Crystal record: GaIn5P3Sb3 (Pmm2)

GaIn5P3Sb3 was built from GaAl5P3Sb3 (Pmm2; itself made from AlSb by substitution) by replacing Al by In.

How was it computed?
r2SCAN: meta-GGA DFT (VASP), gave the structure
HSE06: hybrid DFT (VASP), at the r2SCAN geometry
PBEsol: plane-wave DFT (VASP), relaxed for itself

Computing times, on virtual CPUs of a shared Intel Xeon server
Method | k-points | One run
r2SCAN (VASP) | 7×3×5 | 2.7 min on 4 CPUs
PBEsol (VASP) | 7×3×5 | 3.3 min on 2 CPUs
LAK (VASP) | 7×3×5 | 8.7 min on 2 CPUs
TM (VASP) | 7×3×5 | 15 min on 6 CPUs
HSE06 (VASP) | 4×2×3 | 15 min on 16 CPUs
HSEsol (VASP) | 4×2×3 | 8.3 min on 16 CPUs
One run is the wall time to compute the 12-atom cell from scratch, at fixed geometry with those k-points, plus any analysis of its bands, orbitals and charges, which differs between methods.

Spin-orbit coupling is left out of the properties listed below, though the crystal holds Sb. The formation energy's elemental references include orthorhombic P. The hardness isn't simulated, but is estimated as 0.151 times the shear modulus, by Teter's empirical rule. In tests on known covalent crystals, that was typically within 20% of the measured hardness, and at times 50% off. It leaves out the hardening of real samples by alloying, dopants and other defects.

Where are the atoms?
The crystal is orthorhombic (Pmm2). Its primitive cell in fractional coordinates:
a, b, c = 4.347, 13.094, 6.152 Å; α, β, γ = 90°, 90°, 90°
In 0 0.8475 0.0232
In 0.5 0 0.5236
In 0 0.1525 0.0232
In 0.5 0.3194 0.4741
In 0.5 0.6806 0.4741
P 0 0 0.7588
P 0.5 0.1526 0.2566
P 0.5 0.8474 0.2566
Ga 0 0.5 0.9769
Sb 0 0.3278 0.7557
Sb 0.5 0.5 0.2215
Sb 0 0.6722 0.7557

What is known of its stability?
At 0 K, PBEsol finds no imaginary vibration at the zone centre.

What does the calculation predict?
Property | r2SCAN | HSE06 | PBEsol
Band gap (eV) | 0.00 | 0.29 | 0.00
Formation energy (eV/atom) | −0.276 | n/a | −0.122
Volume per atom (Å³) | 29.18 | n/a | 28.77
Bulk modulus (GPa) | 55 | n/a | 54
Vickers hardness estimate (GPa) | 4.5 | n/a | 4.1

It has no band gap in r2SCAN.